Crystal record: Na5CoF8 (R-3m)

The starting structure is that of Li5CuF8 (R-3m), with Cu replaced by Co, and Li replaced by Na.

VASP relaxed the atoms and the lattice in PBE+U, with PBE PAW potentials (F, Na_pv, Co), a 520 eV cutoff, Gaussian smearing of 0.05 eV, U = 3.32 eV on Co d and 4×4×4 k-points along the computed cell's own vectors. r2SCAN was run once at that geometry, with no U, from the same starting spins. The spins are collinear and spin–orbit coupling is left out, so no moment has an orbital part. An atom's moment is the part within a sphere round it, so the atoms' moments needn't add up to the cell's. In a test, such moments on V to Ni lay typically 0.2 to 0.4 μB from measured ordered moments. In a test, a search of spin orders like the one below ended with antiparallel spins for three in four known antiferromagnets, and with parallel ones for seven in eight ferromagnets.

Computing times, on virtual CPUs of a shared Intel Xeon server
Method | k-points | Work | Runs | Total CPU time
PBE+U (VASP) | 4×4×4 | 1 cell of 14 atoms, relaxed | 15 | 8.6 h
r2SCAN (VASP) | 4×4×4 | 1 cell of 14 atoms, fixed geometry | 1 | 31 min
A total includes any relaxation, mostly from another method's geometry, and further runs for band edges, spin states, other properties or references, whose cells and meshes can differ.

The PBE+U formation energy is against the pure elements, each relaxed by the same method but with no U on Co. It includes the fitted corrections of Wang et al. (2021) that the Materials Project uses: −0.462 eV for each F and −1.638 eV for each Co. In a test on known compounds, such values lay typically 0.05 eV per atom from measured enthalpies, and over 0.18 in one case of ten. It doesn't show whether the crystal is stable against other compounds.

The crystal is trigonal (R-3m). Its 14-atom cell in POSCAR format:
Na5CoF8
1.0
3.2855 1.8969 5.5228
-3.2855 1.8969 5.5228
0 -3.7937 5.5228
F Na Co
8 5 1
Direct
0.708 0.708 0.2879
0.7321 0.7321 0.7321
0.708 0.2879 0.708
0.7121 0.292 0.292
0.2879 0.708 0.708
0.292 0.7121 0.292
0.2679 0.2679 0.2679
0.292 0.292 0.7121
0.8609 0.8609 0.8609
0 0.5 0.5
0.5 0 0.5
0.1391 0.1391 0.1391
0.5 0.5 0
0.5 0.5 0.5

Spin moments in μB, in the same order of atoms:
PBE+U: 0.11 0.00 0.11 0.11 0.11 0.11 0.00 0.11 0.00 0.00 0.00 0.00 0.00 3.26
r2SCAN: 0.12 0.00 0.12 0.12 0.12 0.12 0.00 0.12 0.00 0.00 0.00 0.00 0.00 3.23

Net spin moment of the 14-atom cell: PBE+U gives 4.00 μB, r2SCAN gives 4.00 μB
Formation energy: PBE+U gives −2.764 eV/atom
Volume: PBE+U gives 14.75 Å³ per atom

In PBE+U the state given has parallel spins, and a gap at the computed k-points. Its spins started with sizes of 4 μB on Co. The crystal was first relaxed from a start with parallel spins, and two other patterns of signs were then tried at that geometry. The first state is the one given. The nearest other had antiparallel spins that cancel, and lay within 1 meV per atom of Co of it, above or below. So small a difference leaves the true order open. The same was done from low starting moments on Co, which ended 27 meV per atom higher, with no moment on Co. The relaxation kept the symmetry of the atoms and their starting spins. Any distortions of under 0.02 Å were then averaged out.